Relaxed structures: Sn2Ge5Se3Te4

Biaxial strain was applied to Sn2Ge5Se3Te4 in the (100) plane. Positive strain is tensile. Indices refer to the conventional cell of the ordered crystal (Cm). The atoms and the rest of the lattice relaxed, so that the only stress is the imposed one.

Sn2Ge5Se3Te4 (Cm), relaxed in PBEsol (VASP):
{"group": "Cm", "cell": {"a": 41.527, "b": 4.128, "c": 4.343, "beta": 94.92}, "sites": [["Ge", "2a", 0.1432, 0, 0.171], ["Ge", "2a", 0.2162, 0.5, 0.7051], ["Ge", "2a", 0.2828, 0, 0.332], ["Ge", "2a", 0.4281, 0, 0.472], ["Ge", "2a", 0.4974, 0.5, 0.0166], ["Se", "2a", 0.1436, 0.5, 0.5587], ["Se", "2a", 0.2803, 0.5, 0.7212], ["Se", "2a", 0.4272, 0.5, 0.8627], ["Sn", "2a", 0.0751, 0.5, 0.5464], ["Sn", "2a", 0.3583, 0.5, 0.8385], ["Te", "2a", 0.0669, 0, 0.0278], ["Te", "2a", 0.2116, 0, 0.1498], ["Te", "2a", 0.3523, 0, 0.3227], ["Te", "2a", 0.496, 0, 0.4607]]}

Sn2Ge5Se3Te4 (Cm), +1% biaxial strain in the (100) plane, relaxed in r2SCAN (VASP):
{"group": "Cm", "cell": {"a": 42.28, "b": 4.185, "c": 4.575, "beta": 90.2}, "sites": [["Ge", "2a", 0.0006, 0, 0.0495], ["Ge", "2a", 0.1451, 0, 0.1648], ["Ge", "2a", 0.2174, 0.5, 0.7252], ["Ge", "2a", 0.2845, 0, 0.3466], ["Ge", "2a", 0.4287, 0, 0.4824], ["Se", "2a", 0.1409, 0.5, 0.5201], ["Se", "2a", 0.2785, 0.5, 0.7032], ["Se", "2a", 0.4245, 0.5, 0.8392], ["Sn", "2a", 0.0746, 0.5, 0.5425], ["Sn", "2a", 0.3587, 0.5, 0.8565], ["Te", "2a", 0.0668, 0, 0.0172], ["Te", "2a", 0.2116, 0, 0.1395], ["Te", "2a", 0.3519, 0, 0.3362], ["Te", "2a", 0.4952, 0, 0.4622]]}

Sn2Ge5Se3Te4 (Cm), +1% biaxial strain in the (100) plane, relaxed in PBEsol (VASP):
{"group": "Cm", "cell": {"a": 41.422, "b": 4.169, "c": 4.386, "beta": 94.83}, "sites": [["Ge", "2a", 0.0025, 0, 0.983], ["Ge", "2a", 0.0723, 0.5, 0.5231], ["Ge", "2a", 0.217, 0.5, 0.6626], ["Ge", "2a", 0.2842, 0, 0.2915], ["Ge", "2a", 0.3568, 0.5, 0.8237], ["Se", "2a", 0.0729, 0, 0.141], ["Se", "2a", 0.2196, 0, 0.2823], ["Se", "2a", 0.3563, 0, 0.444], ["Sn", "2a", 0.1423, 0, 0.1605], ["Sn", "2a", 0.4255, 0, 0.4519], ["Te", "2a", 0.0039, 0.5, 0.5459], ["Te", "2a", 0.1471, 0.5, 0.6783], ["Te", "2a", 0.2881, 0.5, 0.8536], ["Te", "2a", 0.4326, 0.5, 0.9736]]}

Sn2Ge5Se3Te4 (Cm), +2% biaxial strain in the (100) plane, relaxed in r2SCAN (VASP):
{"group": "Cm", "cell": {"a": 42.234, "b": 4.226, "c": 4.624, "beta": 90.57}, "sites": [["Ge", "2a", 0.0007, 0, 0.9468], ["Ge", "2a", 0.1452, 0, 0.8336], ["Ge", "2a", 0.2174, 0.5, 0.2695], ["Ge", "2a", 0.2848, 0, 0.6497], ["Ge", "2a", 0.4286, 0, 0.5159], ["Se", "2a", 0.1408, 0.5, 0.4843], ["Se", "2a", 0.2785, 0.5, 0.2992], ["Se", "2a", 0.4241, 0.5, 0.1658], ["Sn", "2a", 0.0745, 0.5, 0.4549], ["Sn", "2a", 0.3584, 0.5, 0.141], ["Te", "2a", 0.0669, 0, 0.9858], ["Te", "2a", 0.2117, 0, 0.8622], ["Te", "2a", 0.352, 0, 0.6659], ["Te", "2a", 0.4952, 0, 0.5404]]}

Sn2Ge5Se3Te4 (Cm), +2% biaxial strain in the (100) plane, relaxed in PBEsol (VASP):
{"group": "Cm", "cell": {"a": 41.338, "b": 4.211, "c": 4.429, "beta": 94.71}, "sites": [["Ge", "2a", 0.1432, 0, 0.179], ["Ge", "2a", 0.2156, 0.5, 0.7113], ["Ge", "2a", 0.2832, 0, 0.3413], ["Ge", "2a", 0.4275, 0, 0.483], ["Ge", "2a", 0.4975, 0.5, 0.02], ["Se", "2a", 0.1437, 0.5, 0.5512], ["Se", "2a", 0.2804, 0.5, 0.7133], ["Se", "2a", 0.427, 0.5, 0.857], ["Sn", "2a", 0.0742, 0.5, 0.5493], ["Sn", "2a", 0.3573, 0.5, 0.8416], ["Te", "2a", 0.0677, 0, 0.0247], ["Te", "2a", 0.2121, 0, 0.1424], ["Te", "2a", 0.3533, 0, 0.3212], ["Te", "2a", 0.4962, 0, 0.4499]]}

Sn2Ge5Se3Te4 (Cm), +3% biaxial strain in the (100) plane, relaxed in r2SCAN (VASP):
{"group": "Cm", "cell": {"a": 42.183, "b": 4.268, "c": 4.669, "beta": 91.3}, "sites": [["Ge", "2a", 0.0008, 0, 0.9458], ["Ge", "2a", 0.1453, 0, 0.8319], ["Ge", "2a", 0.2174, 0.5, 0.2662], ["Ge", "2a", 0.285, 0, 0.6433], ["Ge", "2a", 0.4286, 0, 0.5142], ["Se", "2a", 0.1407, 0.5, 0.4886], ["Se", "2a", 0.2785, 0.5, 0.2988], ["Se", "2a", 0.4239, 0.5, 0.1699], ["Sn", "2a", 0.0744, 0.5, 0.4527], ["Sn", "2a", 0.3582, 0.5, 0.1357], ["Te", "2a", 0.067, 0, 0.9904], ["Te", "2a", 0.2117, 0, 0.8653], ["Te", "2a", 0.3522, 0, 0.667], ["Te", "2a", 0.4952, 0, 0.5452]]}

Sn2Ge5Se3Te4 (Cm), +3% biaxial strain in the (100) plane, relaxed in PBEsol (VASP):
{"group": "Cm", "cell": {"a": 41.26, "b": 4.252, "c": 4.47, "beta": 94.85}, "sites": [["Ge", "2a", 0.0025, 0, 0.9773], ["Ge", "2a", 0.0728, 0.5, 0.5116], ["Ge", "2a", 0.2168, 0.5, 0.6552], ["Ge", "2a", 0.2847, 0, 0.2873], ["Ge", "2a", 0.3568, 0.5, 0.8166], ["Se", "2a", 0.073, 0, 0.1452], ["Se", "2a", 0.2194, 0, 0.2913], ["Se", "2a", 0.3561, 0, 0.4521], ["Sn", "2a", 0.143, 0, 0.157], ["Sn", "2a", 0.426, 0, 0.4479], ["Te", "2a", 0.0037, 0.5, 0.5546], ["Te", "2a", 0.1463, 0.5, 0.6804], ["Te", "2a", 0.2877, 0.5, 0.8626], ["Te", "2a", 0.432, 0.5, 0.9758]]}

Sn2Ge5Se3Te4 (Cm), +3% biaxial strain in the (100) plane, other dimensions held, relaxed in r2SCAN (VASP):
{"group": "Cm", "cell": {"a": 42.351, "b": 4.268, "c": 4.664, "beta": 91.0}, "sites": [["Ge", "2a", 0.0717, 0.5, 0.5148], ["Ge", "2a", 0.2156, 0.5, 0.6388], ["Ge", "2a", 0.2826, 0, 0.2662], ["Ge", "2a", 0.3551, 0.5, 0.8289], ["Ge", "2a", 0.4995, 0.5, 0.952], ["Se", "2a", 0.0754, 0, 0.1696], ["Se", "2a", 0.2213, 0, 0.2926], ["Se", "2a", 0.3588, 0, 0.4851], ["Sn", "2a", 0.1414, 0, 0.1428], ["Sn", "2a", 0.4254, 0, 0.4514], ["Te", "2a", 0.0048, 0.5, 0.552], ["Te", "2a", 0.1481, 0.5, 0.6703], ["Te", "2a", 0.2883, 0.5, 0.865], ["Te", "2a", 0.433, 0.5, 0.9855]]}

Sn2Ge5Se3Te4 (Cm), +3% biaxial strain in the (100) plane, other dimensions held, relaxed in PBEsol (VASP):
{"group": "Cm", "cell": {"a": 41.539, "b": 4.252, "c": 4.473, "beta": 95.07}, "sites": [["Ge", "2a", 0.0023, 0, 0.9774], ["Ge", "2a", 0.0727, 0.5, 0.5136], ["Ge", "2a", 0.2169, 0.5, 0.654], ["Ge", "2a", 0.2845, 0, 0.2854], ["Ge", "2a", 0.3568, 0.5, 0.817], ["Se", "2a", 0.073, 0, 0.1473], ["Se", "2a", 0.2196, 0, 0.2897], ["Se", "2a", 0.3562, 0, 0.4528], ["Sn", "2a", 0.1426, 0, 0.1571], ["Sn", "2a", 0.4259, 0, 0.449], ["Te", "2a", 0.0038, 0.5, 0.5551], ["Te", "2a", 0.1466, 0.5, 0.6799], ["Te", "2a", 0.2878, 0.5, 0.8607], ["Te", "2a", 0.4321, 0.5, 0.9759]]}
